Relaxed structures: MgPtCuIn

In MgPtCuIn, every In atom was replaced by Ga, Sn, Tl or Pb. Each began in the structure of MgPtCuIn, and the atoms and the lattice relaxed within its symmetry.

MgPtCuIn (F-43m), relaxed in optPBE-vdW (VASP):
{"group": "F-43m", "cell": {"a": 6.467}, "sites": [["Cu", "4d", 0.25, 0.25, 0.75], ["In", "4b", 0, 0, 0.5], ["Mg", "4a", 0, 0, 0], ["Pt", "4c", 0.25, 0.25, 0.25]]}

MgPtCuIn (F-43m), relaxed in PBEsol+SOC (our DFT code):
{"group": "F-43m", "cell": {"a": 6.35}, "sites": [["Cu", "4d", 0.25, 0.25, 0.75], ["In", "4b", 0, 0, 0.5], ["Mg", "4a", 0, 0, 0], ["Pt", "4c", 0.25, 0.25, 0.25]]}

MgPtCuGa (F-43m), relaxed in optPBE-vdW (VASP):
{"group": "F-43m", "cell": {"a": 6.229}, "sites": [["Cu", "4d", 0.25, 0.25, 0.75], ["Ga", "4b", 0, 0, 0.5], ["Mg", "4a", 0, 0, 0], ["Pt", "4c", 0.25, 0.25, 0.25]]}

MgPtCuGa (F-43m), relaxed in PBEsol+SOC (our DFT code):
{"group": "F-43m", "cell": {"a": 6.12}, "sites": [["Cu", "4d", 0.25, 0.25, 0.75], ["Ga", "4b", 0, 0, 0.5], ["Mg", "4a", 0, 0, 0], ["Pt", "4c", 0.25, 0.25, 0.25]]}

MgPtCuSn (F-43m), unstable to distortion according to a learned potential, relaxed in PBEsol (VASP):
{"group": "F-43m", "cell": {"a": 6.375}, "sites": [["Cu", "4d", 0.25, 0.25, 0.75], ["Mg", "4a", 0, 0, 0], ["Pt", "4c", 0.25, 0.25, 0.25], ["Sn", "4b", 0, 0, 0.5]]}

MgPtCuSn (F-43m), unstable to distortion according to a learned potential, relaxed in optPBE-vdW (VASP):
{"group": "F-43m", "cell": {"a": 6.494}, "sites": [["Cu", "4d", 0.25, 0.25, 0.75], ["Mg", "4a", 0, 0, 0], ["Pt", "4c", 0.25, 0.25, 0.25], ["Sn", "4b", 0, 0, 0.5]]}

MgPtCuSn (F-43m), unstable to distortion according to a learned potential, relaxed in PBEsol+SOC (our DFT code):
{"group": "F-43m", "cell": {"a": 6.372}, "sites": [["Cu", "4d", 0.25, 0.25, 0.75], ["Mg", "4a", 0, 0, 0], ["Pt", "4c", 0.25, 0.25, 0.25], ["Sn", "4b", 0, 0, 0.5]]}

MgPtCuSn (F-43m), unstable to distortion according to a learned potential, relaxed in HSE06 (our DFT code):
{"group": "F-43m", "cell": {"a": 6.413}, "sites": [["Cu", "4d", 0.25, 0.25, 0.75], ["Mg", "4a", 0, 0, 0], ["Pt", "4c", 0.25, 0.25, 0.25], ["Sn", "4b", 0, 0, 0.5]]}

MgPtCuTl (F-43m), unstable to distortion according to a learned potential, relaxed in PBEsol (VASP):
{"group": "F-43m", "cell": {"a": 6.432}, "sites": [["Cu", "4d", 0.25, 0.25, 0.75], ["Mg", "4a", 0, 0, 0], ["Pt", "4c", 0.25, 0.25, 0.25], ["Tl", "4b", 0, 0, 0.5]]}

MgPtCuTl (F-43m), unstable to distortion according to a learned potential, relaxed in optPBE-vdW (VASP):
{"group": "F-43m", "cell": {"a": 6.563}, "sites": [["Cu", "4d", 0.25, 0.25, 0.75], ["Mg", "4a", 0, 0, 0], ["Pt", "4c", 0.25, 0.25, 0.25], ["Tl", "4b", 0, 0, 0.5]]}

MgPtCuTl (F-43m), unstable to distortion according to a learned potential, relaxed in PBEsol+SOC (our DFT code):
{"group": "F-43m", "cell": {"a": 6.418}, "sites": [["Cu", "4d", 0.25, 0.25, 0.75], ["Mg", "4a", 0, 0, 0], ["Pt", "4c", 0.25, 0.25, 0.25], ["Tl", "4b", 0, 0, 0.5]]}

MgPtCuTl (F-43m), unstable to distortion according to a learned potential, relaxed in HSE06 (our DFT code):
{"group": "F-43m", "cell": {"a": 6.475}, "sites": [["Cu", "4d", 0.25, 0.25, 0.75], ["Mg", "4a", 0, 0, 0], ["Pt", "4c", 0.25, 0.25, 0.25], ["Tl", "4b", 0, 0, 0.5]]}

MgPtCuPb (F-43m), unstable to distortion according to a learned potential, relaxed in PBEsol (VASP):
{"group": "F-43m", "cell": {"a": 6.534}, "sites": [["Cu", "4d", 0.25, 0.25, 0.75], ["Mg", "4a", 0, 0, 0], ["Pb", "4b", 0, 0, 0.5], ["Pt", "4c", 0.25, 0.25, 0.25]]}

MgPtCuPb (F-43m), unstable to distortion according to a learned potential, relaxed in optPBE-vdW (VASP):
{"group": "F-43m", "cell": {"a": 6.679}, "sites": [["Cu", "4d", 0.25, 0.25, 0.75], ["Mg", "4a", 0, 0, 0], ["Pb", "4b", 0, 0, 0.5], ["Pt", "4c", 0.25, 0.25, 0.25]]}

MgPtCuPb (F-43m), unstable to distortion according to a learned potential, relaxed in PBEsol+SOC (our DFT code):
{"group": "F-43m", "cell": {"a": 6.519}, "sites": [["Cu", "4d", 0.25, 0.25, 0.75], ["Mg", "4a", 0, 0, 0], ["Pb", "4b", 0, 0, 0.5], ["Pt", "4c", 0.25, 0.25, 0.25]]}

MgPtCuPb (F-43m), unstable to distortion according to a learned potential, relaxed in HSE06 (our DFT code):
{"group": "F-43m", "cell": {"a": 6.569}, "sites": [["Cu", "4d", 0.25, 0.25, 0.75], ["Mg", "4a", 0, 0, 0], ["Pb", "4b", 0, 0, 0.5], ["Pt", "4c", 0.25, 0.25, 0.25]]}
